Relaxed structures: Mg2Zn3O5

In Mg2Zn3O5, every O atom was replaced by S or Te. Each began in the structure of Mg2Zn3O5, and the atoms and the lattice relaxed within its symmetry.

Mg2Zn3O5 (Imm2), relaxed in r2SCAN (our DFT code):
{"group": "Imm2", "cell": {"a": 3.226, "b": 16.074, "c": 4.554}, "sites": [["Mg", "4d", 0, 0.3005, 0.0052], ["O", "2a", 0, 0, 0.7477], ["O", "4d", 0, 0.2012, 0.7505], ["O", "4d", 0, 0.3992, 0.7499], ["Zn", "2b", 0, 0.5, 0.9951], ["Zn", "4d", 0, 0.1002, 0.9979]]}

Mg2Zn3O5 (Imm2), relaxed in PBEsol+U (VASP):
{"group": "Imm2", "cell": {"a": 3.168, "b": 15.803, "c": 4.45}, "sites": [["Mg", "4d", 0, 0.3023, 0.0046], ["O", "2a", 0, 0, 0.7412], ["O", "4d", 0, 0.198, 0.762], ["O", "4d", 0, 0.4027, 0.7421], ["Zn", "2b", 0, 0.5, 0.9952], ["Zn", "4d", 0, 0.0975, 0.9981]]}

Mg2Zn3O5 (Imm2), relaxed in r2SCAN+rVV10 (our DFT code):
{"group": "Imm2", "cell": {"a": 3.218, "b": 16.032, "c": 4.542}, "sites": [["Mg", "4d", 0, 0.1995, 0.9949], ["O", "2b", 0, 0.5, 0.2523], ["O", "4d", 0, 0.1008, 0.2501], ["O", "4d", 0, 0.2988, 0.2495], ["Zn", "2a", 0, 0, 0.0048], ["Zn", "4d", 0, 0.3998, 0.002]]}

Mg2Zn3S5 (Imm2), relaxed in r2SCAN (our DFT code):
{"group": "Imm2", "cell": {"a": 3.882, "b": 19.505, "c": 5.487}, "sites": [["Mg", "4d", 0, 0.1974, 0.9983], ["S", "2b", 0, 0.5, 0.2592], ["S", "4d", 0, 0.0958, 0.2595], ["S", "4d", 0, 0.3037, 0.2343], ["Zn", "2a", 0, 0, 0.0035], ["Zn", "4d", 0, 0.4042, 0.0015]]}

Mg2Zn3S5 (Imm2), relaxed in PBEsol+U (VASP):
{"group": "Imm2", "cell": {"a": 3.822, "b": 19.319, "c": 5.401}, "sites": [["Mg", "4d", 0, 0.3035, 0], ["S", "2a", 0, 0, 0.7381], ["S", "4d", 0, 0.1945, 0.773], ["S", "4d", 0, 0.4061, 0.7369], ["Zn", "2b", 0, 0.5, 0.9961], ["Zn", "4d", 0, 0.0942, 0.9981]]}

Mg2Zn3Te5 (Imm2), relaxed in r2SCAN (our DFT code):
{"group": "Imm2", "cell": {"a": 4.412, "b": 22.224, "c": 6.238}, "sites": [["Mg", "4d", 0, 0.1975, 0.0007], ["Te", "2b", 0, 0.5, 0.7395], ["Te", "4d", 0, 0.0952, 0.7396], ["Te", "4d", 0, 0.3048, 0.768], ["Zn", "2a", 0, 0, 0.9962], ["Zn", "4d", 0, 0.4053, 0.9988]]}

Mg2Zn3Te5 (Imm2), relaxed in PBEsol+U (VASP):
{"group": "Imm2", "cell": {"a": 4.362, "b": 22.048, "c": 6.166}, "sites": [["Mg", "4d", 0, 0.1971, 0.999], ["Te", "2b", 0, 0.5, 0.738], ["Te", "4d", 0, 0.094, 0.7376], ["Te", "4d", 0, 0.3061, 0.7722], ["Zn", "2a", 0, 0, 0.9967], ["Zn", "4d", 0, 0.4062, 0.9989]]}

Mg2Zn3Te5 (Imm2), relaxed in r2SCAN+rVV10 (our DFT code):
{"group": "Imm2", "cell": {"a": 4.39, "b": 22.127, "c": 6.206}, "sites": [["Mg", "4d", 0, 0.1975, 0], ["Te", "2b", 0, 0.5, 0.7393], ["Te", "4d", 0, 0.0951, 0.7396], ["Te", "4d", 0, 0.305, 0.7684], ["Zn", "2a", 0, 0, 0.9967], ["Zn", "4d", 0, 0.4055, 0.999]]}
